Relaxed structures: Ca2Sb2O7

In Ca2Sb2O7, one Sb atom in 8 was replaced by P, Ge or Bi. All runs used one cell of 44 atoms, in which the atoms and the lattice relaxed.

Ca2Sb2O7 (Fd-3m), relaxed in r2SCAN:
{"group": "Fd-3m", "origin": 2, "cell": {"a": 10.344}, "sites": [["Ca", "16c", 0, 0, 0], ["O", "8a", 0.125, 0.125, 0.125], ["O", "48f", 0.0729, 0.375, 0.875], ["Sb", "16d", 0, 0, 0.5]]}

Ca2Sb2O7 (Fd-3m), relaxed in PBEsol:
{"group": "Fd-3m", "origin": 2, "cell": {"a": 10.354}, "sites": [["Ca", "16c", 0, 0, 0], ["O", "8a", 0.125, 0.125, 0.125], ["O", "48f", 0.0749, 0.375, 0.875], ["Sb", "16d", 0, 0, 0.5]]}

P substituting for Sb in Ca2Sb2O7 (Fd-3m), 1 in 8, relaxed in r2SCAN:
{"group": "P2/m", "cell": {"a": 7.201, "b": 7.258, "c": 10.221, "beta": 90.7}, "sites": [["Ca", "1a", 0, 0, 0], ["Ca", "1d", 0.5, 0, 0], ["Ca", "1f", 0, 0.5, 0.5], ["Ca", "1h", 0.5, 0.5, 0.5], ["Ca", "4o", 0.2531, 0.2463, 0.7458], ["O", "2m", 0.2485, 0, 0.8735], ["O", "2m", 0.25, 0, 0.1768], ["O", "2m", 0.272, 0, 0.5602], ["O", "2n", 0.2498, 0.5, 0.9254], ["O", "2n", 0.2527, 0.5, 0.6254], ["O", "2n", 0.2599, 0.5, 0.3294], ["O", "4o", 0.0446, 0.1984, 0.374], ["O", "4o", 0.0556, 0.3025, 0.1268], ["O", "4o", 0.4504, 0.1753, 0.3872], ["O", "4o", 0.452, 0.3011, 0.1292], ["P", "1g", 0.5, 0, 0.5], ["Sb", "1b", 0, 0.5, 0], ["Sb", "1c", 0, 0, 0.5], ["Sb", "1e", 0.5, 0.5, 0], ["Sb", "4o", 0.2546, 0.2464, 0.2554]]}

P substituting for Sb in Ca2Sb2O7 (Fd-3m), 1 in 8, relaxed in PBEsol:
{"group": "P2/m", "cell": {"a": 7.208, "b": 7.264, "c": 10.231, "beta": 90.67}, "sites": [["Ca", "1a", 0, 0, 0], ["Ca", "1d", 0.5, 0, 0], ["Ca", "1f", 0, 0.5, 0.5], ["Ca", "1h", 0.5, 0.5, 0.5], ["Ca", "4o", 0.2534, 0.2463, 0.7458], ["O", "2m", 0.2486, 0, 0.8734], ["O", "2m", 0.2497, 0, 0.1746], ["O", "2m", 0.2727, 0, 0.561], ["O", "2n", 0.2498, 0.5, 0.9232], ["O", "2n", 0.2529, 0.5, 0.6254], ["O", "2n", 0.26, 0.5, 0.3314], ["O", "4o", 0.042, 0.2004, 0.3738], ["O", "4o", 0.0536, 0.3006, 0.1267], ["O", "4o", 0.4519, 0.1761, 0.3873], ["O", "4o", 0.454, 0.2991, 0.1292], ["P", "1g", 0.5, 0, 0.5], ["Sb", "1b", 0, 0.5, 0], ["Sb", "1c", 0, 0, 0.5], ["Sb", "1e", 0.5, 0.5, 0], ["Sb", "4o", 0.2545, 0.2463, 0.2555]]}

Ge substituting for Sb in Ca2Sb2O7 (Fd-3m), 1 in 8, spin-polarized, relaxed in r2SCAN:
{"group": "P2/m", "cell": {"a": 7.257, "b": 7.303, "c": 10.288, "beta": 90.57}, "sites": [["Ca", "1a", 0, 0, 0], ["Ca", "1d", 0.5, 0, 0], ["Ca", "1f", 0, 0.5, 0.5], ["Ca", "1h", 0.5, 0.5, 0.5], ["Ca", "4o", 0.254, 0.2449, 0.744], ["Ge", "1g", 0.5, 0, 0.5], ["O", "2m", 0.2485, 0, 0.1751], ["O", "2m", 0.2523, 0, 0.8756], ["O", "2m", 0.255, 0, 0.5687], ["O", "2n", 0.2479, 0.5, 0.6238], ["O", "2n", 0.2495, 0.5, 0.9247], ["O", "2n", 0.2535, 0.5, 0.3257], ["O", "4o", 0.0475, 0.1995, 0.3735], ["O", "4o", 0.0541, 0.3012, 0.1252], ["O", "4o", 0.4502, 0.3013, 0.126], ["O", "4o", 0.4504, 0.1919, 0.3784], ["Sb", "1b", 0, 0.5, 0], ["Sb", "1c", 0, 0, 0.5], ["Sb", "1e", 0.5, 0.5, 0], ["Sb", "4o", 0.2535, 0.2478, 0.2535]]}

Ge substituting for Sb in Ca2Sb2O7 (Fd-3m), 1 in 8, spin-polarized, relaxed in PBEsol:
{"group": "P2/m", "cell": {"a": 7.26, "b": 7.302, "c": 10.296, "beta": 90.49}, "sites": [["Ca", "1a", 0, 0, 0], ["Ca", "1d", 0.5, 0, 0], ["Ca", "1f", 0, 0.5, 0.5], ["Ca", "1h", 0.5, 0.5, 0.5], ["Ca", "4o", 0.2538, 0.2449, 0.7441], ["Ge", "1g", 0.5, 0, 0.5], ["O", "2m", 0.2488, 0, 0.1732], ["O", "2m", 0.2494, 0, 0.8746], ["O", "2m", 0.2552, 0, 0.5701], ["O", "2n", 0.2495, 0.5, 0.9229], ["O", "2n", 0.2504, 0.5, 0.6246], ["O", "2n", 0.2533, 0.5, 0.3277], ["O", "4o", 0.0455, 0.2017, 0.3736], ["O", "4o", 0.0524, 0.2994, 0.1252], ["O", "4o", 0.4522, 0.2991, 0.1259], ["O", "4o", 0.4523, 0.1933, 0.3784], ["Sb", "1b", 0, 0.5, 0], ["Sb", "1c", 0, 0, 0.5], ["Sb", "1e", 0.5, 0.5, 0], ["Sb", "4o", 0.2536, 0.2478, 0.2536]]}

Bi substituting for Sb in Ca2Sb2O7 (Fd-3m), 1 in 8, relaxed in r2SCAN:
{"group": "P2/m", "cell": {"a": 7.359, "b": 7.34, "c": 10.397, "beta": 90.21}, "sites": [["Bi", "1d", 0.5, 0, 0], ["Ca", "1b", 0, 0.5, 0], ["Ca", "1c", 0, 0, 0.5], ["Ca", "1e", 0.5, 0.5, 0], ["Ca", "1g", 0.5, 0, 0.5], ["Ca", "4o", 0.2492, 0.2512, 0.7484], ["O", "2m", 0.241, 0, 0.9191], ["O", "2m", 0.2504, 0, 0.6241], ["O", "2m", 0.2507, 0, 0.3224], ["O", "2n", 0.2444, 0.5, 0.1802], ["O", "2n", 0.2485, 0.5, 0.875], ["O", "2n", 0.2499, 0.5, 0.5724], ["O", "4o", 0.051, 0.3016, 0.3757], ["O", "4o", 0.0572, 0.1978, 0.1237], ["O", "4o", 0.446, 0.3024, 0.377], ["O", "4o", 0.45, 0.2092, 0.1303], ["Sb", "1a", 0, 0, 0], ["Sb", "1f", 0, 0.5, 0.5], ["Sb", "1h", 0.5, 0.5, 0.5], ["Sb", "4o", 0.2487, 0.2512, 0.252]]}

Bi substituting for Sb in Ca2Sb2O7 (Fd-3m), 1 in 8, relaxed in PBEsol:
{"group": "P2/m", "cell": {"a": 7.365, "b": 7.351, "c": 10.409, "beta": 90.16}, "sites": [["Bi", "1d", 0.5, 0, 0], ["Ca", "1b", 0, 0.5, 0], ["Ca", "1c", 0, 0, 0.5], ["Ca", "1e", 0.5, 0.5, 0], ["Ca", "1g", 0.5, 0, 0.5], ["Ca", "4o", 0.249, 0.251, 0.7485], ["O", "2m", 0.2405, 0, 0.9168], ["O", "2m", 0.2504, 0, 0.6241], ["O", "2m", 0.2508, 0, 0.3245], ["O", "2n", 0.2441, 0.5, 0.1783], ["O", "2n", 0.2484, 0.5, 0.875], ["O", "2n", 0.2498, 0.5, 0.5745], ["O", "4o", 0.0491, 0.2996, 0.3758], ["O", "4o", 0.0556, 0.1999, 0.1236], ["O", "4o", 0.4481, 0.3004, 0.3771], ["O", "4o", 0.4523, 0.2117, 0.1306], ["Sb", "1a", 0, 0, 0], ["Sb", "1f", 0, 0.5, 0.5], ["Sb", "1h", 0.5, 0.5, 0.5], ["Sb", "4o", 0.249, 0.2512, 0.252]]}
